Relaxed structures from a DFT study of Ca on Al's site in AlN (P63mc)

They can include metastable forms and reference structures, such as a clean host or a free molecule. Learned potentials proposed many of the starting structures, and made any amorphous part.

A periodic cell (Al31CaN32, charge +2, net moment 3 μB), relaxed in HSE06:
64
Lattice="7.7677 2.6908 -4.9791 -1.5535 8.0724 -4.9791 7.7677 2.6908 4.9791" pbc="T T T"
N 4.658 9.873 -8.05
N 7.767 9.867 -8.044
Al 6.205 8.973 -7.46
N 4.672 6.271 -5.56
N 7.772 6.58 -5.645
N 3.141 8.96 -5.576
N 6.204 9.007 -5.574
N 9.334 9.002 -5.576
N 10.852 11.631 -5.575
Ca 7.785 4.474 -5.109
Al 3.114 7.17 -4.979
Al 6.16 7.245 -4.955
Al 9.37 7.244 -4.953
Al 7.768 9.844 -4.979
Al 4.67 9.866 -4.973
Al 10.879 9.863 -4.964
Al 12.393 12.48 -4.953
N 1.563 4.496 -3.093
N 4.649 4.486 -3.066
N 10.874 4.484 -3.065
N 3.106 7.175 -3.091
N 6.206 7.184 -3.065
N 9.313 7.174 -3.071
N 12.4 7.187 -3.093
N 7.769 9.839 -3.094
N 4.655 9.851 -3.094
N 10.873 9.867 -3.072
N 13.957 9.884 -3.093
N 7.765 4.485 -2.765
Al 3.092 3.585 -2.485
Al 1.573 6.277 -2.487
Al 4.65 6.284 -2.487
Al 10.867 6.283 -2.481
Al 3.118 8.952 -2.487
Al 6.208 8.983 -2.485
Al 9.331 8.971 -2.49
Al 12.423 8.972 -2.484
Al 10.878 11.65 -2.49
Al 6.129 3.549 -2.423
Al 9.396 3.544 -2.406
Al 7.758 6.37 -2.423
N 1.872 0.712 -0.699
N 13.722 6.123 -0.665
N 3.096 3.584 -0.583
N 4.649 6.285 -0.597
N 10.836 6.268 -0.596
N 9.345 8.944 -0.597
N 6.211 8.98 -0.583
N 6.201 3.599 -0.536
N 9.314 3.591 -0.524
N 7.751 6.283 -0.536
Al 3.226 1.826 0.039
Al 4.639 4.514 0.003
Al 7.756 4.49 0.042
Al 10.894 4.494 0
Al 6.177 7.178 0.003
Al 9.326 7.167 0.006
Al 12.34 7.187 0.024
Al 7.798 9.745 0.039
N 10.899 4.496 1.885
N 7.762 4.487 2.012
Al 6.151 3.56 2.427
Al 9.371 3.558 2.365
Al 7.759 6.346 2.427

A periodic cell (Al31CaN32, net moment 1 μB), relaxed in DD-RSH-CAM:
64
Lattice="7.7677 2.6908 -4.9791 -1.5535 8.0724 -4.9791 7.7677 2.6908 4.9791" pbc="T T T"
N 4.665 9.883 -8.043
N 7.78 9.871 -8.046
Al 6.228 8.985 -7.454
Al 3.111 8.972 -7.446
N 4.678 6.275 -5.552
N 7.76 6.545 -5.648
N 3.155 8.965 -5.561
N 6.203 9.025 -5.568
N 9.35 9.004 -5.564
N 10.862 11.632 -5.569
Ca 7.691 4.446 -5.062
Al 0.063 7.152 -4.974
Al 3.111 7.181 -4.977
Al 6.217 7.245 -4.971
Al 9.314 7.218 -4.977
Al 4.664 9.864 -4.967
Al 7.779 9.858 -4.971
Al 10.875 9.857 -4.959
Al 4.532 4.517 -4.936
Al 12.401 12.443 -4.935
N 1.579 4.496 -3.086
N 4.664 4.487 -3.059
N 10.88 4.48 -3.062
N 3.111 7.172 -3.082
N 6.214 7.182 -3.062
N 9.31 7.175 -3.072
N 12.388 7.199 -3.091
N 4.659 9.84 -3.084
N 7.772 9.844 -3.088
N 10.873 9.873 -3.062
N 13.953 9.891 -3.087
N 7.758 4.482 -2.821
Al 3.1 3.583 -2.468
Al -0.002 3.656 -2.499
Al 1.563 6.281 -2.477
Al 4.664 6.291 -2.483
Al 10.852 6.275 -2.495
Al 3.106 8.955 -2.489
Al 6.224 8.973 -2.482
Al 9.322 8.961 -2.476
Al 12.426 8.98 -2.478
Al 6.21 3.592 -2.399
Al 9.325 3.588 -2.43
Al 7.765 6.284 -2.436
N 1.785 0.767 -0.666
N 13.625 6.077 -0.724
N 3.095 3.585 -0.578
N 4.659 6.289 -0.587
N 10.839 6.259 -0.594
N 9.361 8.925 -0.583
N 6.221 8.988 -0.576
N 6.184 3.592 -0.501
N 9.339 3.58 -0.527
N 7.756 6.304 -0.532
Al 3.149 1.773 0.005
Al 4.624 4.502 0.004
Al 7.774 4.495 0
Al 10.881 4.478 0.014
Al 6.205 7.184 0.013
Al 9.313 7.167 0.016
N 10.905 4.5 1.892
N 7.761 4.487 1.977
Al 6.162 3.569 2.345
Al 9.378 3.559 2.481

A periodic cell (Al31CaN32, charge -1), relaxed in DD-RSH-CAM:
64
Lattice="7.7677 2.6908 -4.9791 -1.5535 8.0724 -4.9791 7.7677 2.6908 4.9791" pbc="T T T"
N 4.659 9.88 -8.056
N 7.776 9.868 -8.05
Al 3.115 8.973 -7.455
Al 6.212 8.985 -7.465
N 7.758 6.563 -5.666
N 4.672 6.271 -5.557
N 3.168 8.963 -5.564
N 6.2 9.028 -5.573
N 9.357 9.003 -5.566
N 10.862 11.612 -5.566
Ca 7.768 4.484 -5.024
Al 3.114 7.171 -4.985
Al 6.212 7.239 -4.988
Al 9.311 7.221 -4.987
Al 4.669 9.876 -4.961
Al 7.781 9.85 -4.976
Al 10.881 9.862 -4.963
Al 12.382 12.542 -4.987
N 1.574 4.496 -3.086
N 4.66 4.483 -3.072
N 10.877 4.475 -3.071
N 3.107 7.175 -3.088
N 6.214 7.175 -3.072
N 9.308 7.17 -3.078
N 12.389 7.196 -3.094
N 4.661 9.842 -3.086
N 7.769 9.832 -3.095
N 10.868 9.869 -3.063
N 13.944 9.889 -3.093
N 7.768 4.484 -2.789
Al -0.009 3.647 -2.509
Al 3.106 3.585 -2.483
Al 1.563 6.278 -2.478
Al 4.66 6.278 -2.498
Al 10.859 6.272 -2.486
Al 3.111 8.961 -2.479
Al 6.215 8.97 -2.483
Al 9.321 8.959 -2.476
Al 12.423 8.972 -2.477
Al 6.207 3.589 -2.422
Al 9.328 3.583 -2.416
Al 7.762 6.284 -2.421
N 1.807 0.75 -0.689
N 13.73 6.143 -0.687
N 3.091 3.577 -0.583
N 4.657 6.28 -0.597
N 10.816 6.26 -0.595
N 9.356 8.918 -0.585
N 6.214 8.988 -0.582
N 6.174 3.589 -0.523
N 9.345 3.573 -0.52
N 7.745 6.312 -0.523
Al 3.158 1.76 -0.008
Al 4.63 4.494 0.008
Al 7.762 4.487 -0.01
Al 10.895 4.481 0.002
Al 12.372 7.145 -0.009
Al 6.19 7.197 0.008
Al 9.316 7.162 0.018
Al 7.822 9.838 -0.007
N 10.905 4.499 1.883
N 7.763 4.487 1.953
Al 6.157 3.565 2.47
Al 9.372 3.558 2.465

A periodic cell (Al31CaN32, net moment 1 μB), relaxed in DD-RSH-CAM:
64
Lattice="7.7677 2.6908 -4.9791 -1.5535 8.0724 -4.9791 7.7677 2.6908 4.9791" pbc="T T T"
N 4.656 9.874 -8.054
N 7.775 9.865 -8.047
Al 3.116 8.967 -7.458
Al 6.208 8.992 -7.479
N 7.763 6.693 -5.706
N 4.674 6.258 -5.555
N 3.168 8.951 -5.566
N 6.215 9.008 -5.579
N 9.337 8.989 -5.572
N 10.86 11.613 -5.564
Ca 7.766 4.555 -5.059
Al 3.105 7.165 -4.98
Al 4.665 9.873 -4.965
Al 7.777 9.864 -4.968
Al 10.881 9.866 -4.962
Al 12.389 12.542 -4.981
Al 6.116 7.272 -4.936
Al 9.412 7.254 -4.935
N 1.576 4.497 -3.082
N 4.656 4.478 -3.065
N 10.881 4.47 -3.067
N 3.113 7.169 -3.085
N 6.216 7.167 -3.06
N 9.306 7.16 -3.065
N 12.393 7.183 -3.09
N 4.664 9.836 -3.089
N 7.769 9.831 -3.09
N 10.867 9.859 -3.064
N 13.941 9.889 -3.088
N 7.766 4.493 -2.824
Al 3.111 3.574 -2.484
Al 1.564 6.287 -2.493
Al 4.653 6.265 -2.484
Al 10.868 6.258 -2.475
Al 3.112 8.955 -2.477
Al 6.215 8.975 -2.47
Al 9.319 8.962 -2.467
Al 12.417 8.96 -2.481
Al 6.211 3.585 -2.437
Al 9.324 3.585 -2.432
Al 7.762 6.277 -2.396
N 1.782 0.764 -0.668
N 13.753 6.152 -0.669
N 3.095 3.565 -0.579
N 4.651 6.271 -0.588
N 10.82 6.257 -0.588
N 9.348 8.924 -0.582
N 6.211 8.977 -0.578
N 6.188 3.582 -0.532
N 9.336 3.574 -0.529
N 7.746 6.302 -0.502
Al 3.164 1.746 0.004
Al 4.648 4.483 0.01
Al 7.764 4.475 -0.002
Al 10.889 4.475 0.006
Al 12.371 7.131 0.005
Al 6.18 7.194 0.005
Al 9.323 7.168 0.013
Al 7.806 9.842 0
N 10.9 4.49 1.889
N 7.762 4.485 1.978
Al 7.758 6.332 2.341
Al 6.154 3.551 2.479
Al 9.377 3.55 2.479

A periodic cell (Al31CaN32, charge +1), relaxed in DD-RSH-CAM:
64
Lattice="7.7677 2.6908 -4.9791 -1.5535 8.0724 -4.9791 7.7677 2.6908 4.9791" pbc="T T T"
N 4.66 9.877 -8.043
N 7.781 9.861 -8.044
Al 3.108 8.964 -7.451
Al 6.222 8.988 -7.468
N 7.764 6.657 -5.693
N 4.684 6.264 -5.552
N 3.157 8.959 -5.565
N 6.217 9.004 -5.572
N 9.341 8.987 -5.57
N 10.868 11.633 -5.57
Ca 7.709 4.518 -5.096
Al 0.051 7.153 -4.97
Al 3.102 7.178 -4.98
Al 4.664 9.862 -4.974
Al 7.78 9.864 -4.97
Al 10.878 9.864 -4.962
Al 4.537 4.506 -4.928
Al 9.407 7.247 -4.933
Al 6.133 7.27 -4.928
Al 12.409 12.445 -4.933
N 1.581 4.496 -3.09
N 4.665 4.481 -3.055
N 10.885 4.475 -3.065
N 3.121 7.166 -3.086
N 6.219 7.172 -3.055
N 9.311 7.17 -3.064
N 12.392 7.188 -3.092
N 4.664 9.836 -3.091
N 7.771 9.837 -3.089
N 10.877 9.864 -3.068
N 13.953 9.891 -3.092
N 7.76 4.488 -2.855
Al 3.105 3.575 -2.474
Al 1.57 6.286 -2.49
Al 4.661 6.278 -2.473
Al 10.862 6.261 -2.488
Al 3.108 8.95 -2.49
Al 6.223 8.976 -2.474
Al 9.325 8.97 -2.472
Al 12.426 8.97 -2.486
Al 6.216 3.586 -2.412
Al 9.328 3.583 -2.447
Al 7.769 6.277 -2.412
N 1.761 0.777 -0.659
N 13.652 6.091 -0.714
N 3.1 3.574 -0.578
N 4.654 6.282 -0.585
N 10.845 6.258 -0.593
N 9.355 8.93 -0.585
N 6.222 8.981 -0.578
N 6.192 3.585 -0.511
N 9.336 3.578 -0.54
N 7.758 6.298 -0.511
Al 3.152 1.76 0.01
Al 4.64 4.496 0.003
Al 7.776 4.479 -0.01
Al 10.882 4.474 0.01
Al 6.193 7.186 0.003
Al 9.326 7.173 0.005
N 10.902 4.495 1.89
N 7.764 4.487 1.989
Al 6.163 3.559 2.351
Al 7.766 6.336 2.351
Al 9.386 3.55 2.479

A periodic cell (Al31CaN32, charge +3), relaxed in DD-RSH-CAM:
64
Lattice="7.7677 2.6908 -4.9791 -1.5535 8.0724 -4.9791 7.7677 2.6908 4.9791" pbc="T T T"
N 4.651 9.89 -8.05
N 7.745 9.895 -8.074
Al 3.091 8.974 -7.465
Al 6.203 8.962 -7.447
N 7.792 6.508 -5.653
N 3.174 8.969 -5.576
N 6.237 8.986 -5.575
N 9.352 9.088 -5.588
N 4.633 6.303 -5.548
N 10.897 11.729 -5.532
Al 3.071 7.223 -4.95
Al 6.235 7.18 -4.987
Al 9.292 7.368 -5
Al 4.755 9.84 -4.981
Al 7.772 9.838 -4.962
Al 10.875 9.917 -4.945
Al 12.508 12.39 -4.913
Al 4.337 4.69 -4.81
Ca 8.671 4.816 -4.647
N 1.572 4.526 -3.074
N 10.836 4.49 -3.064
N 6.186 7.148 -3.095
N 3.103 7.204 -3.066
N 9.287 7.17 -3.091
N 7.729 9.828 -3.074
N 4.64 9.855 -3.089
N 10.849 9.877 -3.054
N 13.93 9.875 -3.054
N 4.64 4.475 -3.036
N 12.403 7.169 -3.037
N 7.776 4.481 -2.66
Al -0.017 3.643 -2.509
Al 1.558 6.309 -2.496
Al 4.65 6.304 -2.459
Al 6.189 8.901 -2.485
Al 9.297 8.98 -2.478
Al 12.405 8.985 -2.462
Al 3.057 3.582 -2.437
Al 6.195 3.582 -2.419
Al 7.715 6.333 -2.394
Al 10.835 6.324 -2.438
Al 3.123 8.962 -2.426
Al 9.329 3.525 -2.299
N 4.614 6.281 -0.576
N 10.849 6.295 -0.556
N 6.179 8.762 -0.584
N 9.294 9.007 -0.578
N 3.046 3.596 -0.529
N 6.109 3.558 -0.508
N 7.757 6.339 -0.549
N 9.375 3.574 -0.446
Al 7.747 4.524 -0.172
Al 4.624 4.565 0.03
Al 9.266 7.196 0.036
Al 7.663 9.648 0.032
Al 10.905 4.515 0.072
Al 6.18 7.076 0.062
Al 3.691 2.081 0.223
N 7.738 4.595 1.719
N 10.838 4.488 1.976
Al 6.271 3.629 2.216
Al 9.208 3.599 2.157
N 7.084 3.15 3.997
N 8.328 3.108 3.956

A periodic cell (Al31CaN32, charge +2, net moment 3 μB), relaxed in DD-RSH-CAM:
64
Lattice="7.7677 2.6908 -4.9791 -1.5535 8.0724 -4.9791 7.7677 2.6908 4.9791" pbc="T T T"
N 4.651 9.87 -8.057
N 7.761 9.865 -8.048
Al 6.19 8.974 -7.472
N 7.761 6.654 -5.681
N 4.662 6.266 -5.564
N 3.149 8.954 -5.578
N 6.204 8.998 -5.58
N 9.328 8.996 -5.581
N 10.851 11.627 -5.575
Ca 7.847 4.528 -5.066
Al 3.108 7.161 -4.981
Al 7.765 9.841 -4.978
Al 4.669 9.873 -4.965
Al 10.878 9.872 -4.97
Al 12.381 12.534 -4.98
Al 6.108 7.256 -4.944
Al 9.409 7.265 -4.941
N 1.561 4.499 -3.096
N 4.64 4.48 -3.068
N 10.869 4.477 -3.068
N 3.104 7.174 -3.092
N 6.203 7.175 -3.067
N 9.306 7.162 -3.073
N 12.404 7.177 -3.088
N 7.766 9.833 -3.097
N 4.654 9.856 -3.088
N 10.866 9.859 -3.075
N 13.947 9.884 -3.1
N 7.766 4.486 -2.745
Al 3.09 3.58 -2.495
Al 1.571 6.278 -2.494
Al 4.64 6.269 -2.489
Al 10.871 6.276 -2.474
Al 3.119 8.95 -2.481
Al 6.202 8.985 -2.482
Al 9.328 8.969 -2.49
Al 12.417 8.963 -2.488
Al 10.881 11.645 -2.497
Al 6.12 3.543 -2.435
Al 9.401 3.535 -2.396
Al 7.752 6.374 -2.398
N 1.885 0.7 -0.706
N 3.091 3.573 -0.583
N 13.804 6.181 -0.624
N 4.641 6.274 -0.599
N 10.835 6.264 -0.595
N 9.338 8.938 -0.6
N 6.203 8.976 -0.587
N 6.203 3.595 -0.547
N 9.311 3.586 -0.519
N 7.746 6.284 -0.519
Al 3.24 1.815 0.039
Al 4.649 4.505 0.012
Al 7.749 4.483 0.045
Al 10.896 4.492 -0.001
Al 6.159 7.185 -0.001
Al 9.336 7.164 0.003
Al 12.38 7.153 0.002
Al 7.788 9.735 0.034
N 10.897 4.49 1.884
N 7.768 4.49 2.011
Al 9.37 3.554 2.358
Al 7.753 6.341 2.363
Al 6.152 3.56 2.509
